Relaxed structures: Sc3In2N5

Films of Sc3In2N5 with (100) faces were cut to different thicknesses. Each has the bulk's composition, and bare surfaces. Indices refer to the conventional cell of the ordered crystal (C2/m). On the cubic axes of the simpler crystal in which Sc and In aren't told apart, (100) is of the type {211}. The in-plane lattice was held at the bulk's, and all atoms relaxed.

Sc3In2N5 (C2/m), relaxed in PBE (VASP):
{"group": "C2/m", "cell": {"a": 10.707, "b": 3.266, "c": 7.97, "beta": 119.38}, "sites": [["In", "4i", 0.2012, 0, 0.2979], ["N", "2a", 0, 0, 0], ["N", "4i", 0.0938, 0.5, 0.3998], ["N", "4i", 0.1941, 0, 0.8062], ["Sc", "2c", 0, 0, 0.5], ["Sc", "4i", 0.0999, 0.5, 0.9001]]}

The (100) surface of Sc3In2N5 (C2/m), 4.7 Å film, relaxed in PBE (VASP):
10
Lattice="7.97 0 0 0 3.2662 0 0 0 16.7549" pbc="T T F"
In 4.12 1.633 6.58
N 0.142 1.633 6.858
Sc 1.253 0 7.423
N 5.231 0 7.541
N 2.626 1.633 8.377
Sc 6.611 1.633 8.377
N 0.022 0 9.214
Sc 4 0 9.332
N 5.111 1.633 9.897
In 1.133 1.633 10.175

The (100) surface of Sc3In2N5 (C2/m), 9.3 Å film, relaxed in PBE (VASP):
20
Lattice="7.97 0 0 0 3.2662 0 0 0 21.4198" pbc="T T F"
In 4.191 1.633 6.608
N 0.26 1.633 6.806
Sc 1.31 0 7.454
N 5.338 0 7.545
Sc 6.762 1.633 8.18
N 2.75 1.633 8.341
Sc 4.001 0 9.326
N 7.969 0 9.267
N 5.198 1.633 10.232
In 1.294 1.633 10.28
In 6.586 0 11.14
N 2.682 0 11.187
Sc 3.878 1.633 12.093
N 7.881 1.633 12.153
N 5.13 0 13.078
Sc 1.118 0 13.239
N 2.541 1.633 13.874
Sc 6.57 1.633 13.966
N 7.619 0 14.614
In 3.689 0 14.811

The (100) surface of Sc3In2N5 (C2/m), 14.0 Å film, relaxed in PBE (VASP):
30
Lattice="7.97 0 0 0 3.2662 0 0 0 26.0848" pbc="T T F"
In 4.182 1.633 6.631
N 0.263 1.633 6.813
Sc 1.307 0 7.447
N 5.334 0 7.541
Sc 6.756 1.633 8.173
N 2.753 1.633 8.365
Sc 4.004 0 9.349
N 7.969 0 9.27
In 1.316 1.633 10.241
N 5.201 1.633 10.228
In 6.587 0 11.127
N 2.687 0 11.229
Sc 3.934 1.633 12.137
N 7.951 1.633 12.174
Sc 1.268 0 13.042
N 5.253 0 13.042
N 2.555 1.633 13.911
Sc 6.572 1.633 13.948
N 7.819 0 14.855
In 3.919 0 14.958
In 1.22 1.633 15.843
N 5.305 1.633 15.856
Sc 6.502 0 16.736
N 2.537 0 16.815
N 7.753 1.633 17.72
Sc 3.75 1.633 17.912
N 5.172 0 18.544
Sc 1.229 0 18.638
N 2.273 1.633 19.271
In 6.324 1.633 19.454

The (100) surface of Sc3In2N5 (C2/m), 18.7 Å film, relaxed in PBE (VASP):
40
Lattice="7.97 0 0 0 3.2662 0 0 0 30.7497" pbc="T T F"
In 4.187 1.633 6.628
N 0.268 1.633 6.811
Sc 1.31 0 7.444
N 5.339 0 7.54
Sc 6.76 1.633 8.17
N 2.757 1.633 8.364
N 0.002 0 9.268
Sc 4.006 0 9.345
In 1.317 1.633 10.238
N 5.203 1.633 10.231
In 6.591 0 11.126
N 2.688 0 11.229
Sc 3.937 1.633 12.127
N 7.951 1.633 12.174
Sc 1.259 0 13.037
N 5.255 0 13.044
N 2.558 1.633 13.919
Sc 6.576 1.633 13.967
N 7.817 0 14.85
In 3.939 0 14.922
In 1.223 1.633 15.828
N 5.316 1.633 15.9
N 2.605 0 16.831
Sc 6.556 0 16.783
Sc 3.904 1.633 17.712
N 7.878 1.633 17.706
Sc 1.225 0 18.623
N 5.182 0 18.576
N 2.474 1.633 19.521
In 6.542 1.633 19.623
In 3.845 0 20.511
N 7.93 0 20.518
Sc 1.156 1.633 21.405
N 5.161 1.633 21.481
N 2.406 0 22.386
Sc 6.372 0 22.58
N 7.794 1.633 23.21
Sc 3.852 1.633 23.306
N 4.895 0 23.939
In 0.976 0 24.121
